Computed properties of V3SiC (Cmcm)

The starting structure is a calculated one, made by putting other elements into a structure from the Materials Project or the Crystallography Open Database and relaxing it with the learned potential PET-OMat.

How was it computed?
r2SCAN: meta-GGA DFT (our DFT code), gave the structure
HSE06: hybrid DFT (our DFT code), at the r2SCAN geometry
PBEsol: plane-wave DFT (our DFT code), relaxed for itself
PET-MAD-S 1.6: machine-learned potential, relaxed for itself

Computing times, on virtual CPUs of a shared AMD EPYC server
Method | k-points | One run
r2SCAN (our DFT code) | 12×12×4 | 77 s on 1 CPU
r2SCAN (VASP) | 12×12×4 | not given
PBEsol (our DFT code) | 12×12×4 | 50 s on 1 CPU
r2SCAN+rVV10 (our DFT code) | 12×12×4 | 46 s on 1 CPU
HSE06 (our DFT code) | 11×11×4 | 60 s on 8 CPUs
HISS (our DFT code) | 11×11×4 | 60 s on 8 CPUs
PET-MAD-S 1.6 | n/a | under 1 s on 1 CPU
One run is the wall time to compute the 10-atom cell from scratch, at fixed geometry with those k-points, plus any analysis of its bands, orbitals and charges, which differs between methods.

The formation energy's elemental references include diamond-cubic C. HSE06 tends to make a metal's bands too wide and its moments too large, so a GGA is often nearer to measurement. The density of states is a broadened average over interpolated bands, and can be 20% or more from the value at the Fermi level itself.

Where are the atoms?
Orthorhombic, Cmcm (No. 63), with a = 3.046 Å, b = 9.692 Å, c = 7.759 Å
C 4a (0, 0, 0)
Si 4c (0, 0.254, 1/4)
V 4c (0, 0.047, 3/4), 8f (0, 0.634, 0.050)

What does the calculation predict?
Property | r2SCAN | HSE06 | PBEsol | PET-MAD-S 1.6
Formation energy (eV/atom) | −0.656 | n/a | −0.649 | −0.642
Volume per atom (Å³) | 11.45 | n/a | 11.29 | 11.50
Bulk modulus (GPa) | n/a | n/a | 231 | 209
Density of states at E_F (states/eV per atom) | 0.58 | 0.45 | 0.61 | n/a
Shear modulus (GPa) | n/a | n/a | 124 | 129
Debye temperature from elasticity (K) | n/a | n/a | 691 | 704
Highest phonon at Γ (cm⁻¹) | n/a | n/a | 749 | 734

It has no band gap in r2SCAN, and the states at the Fermi level are mainly V d. It has none in HSE06 or HISS either.

What is known of its stability?
At 0 K, PBEsol finds no imaginary vibration at the zone centre.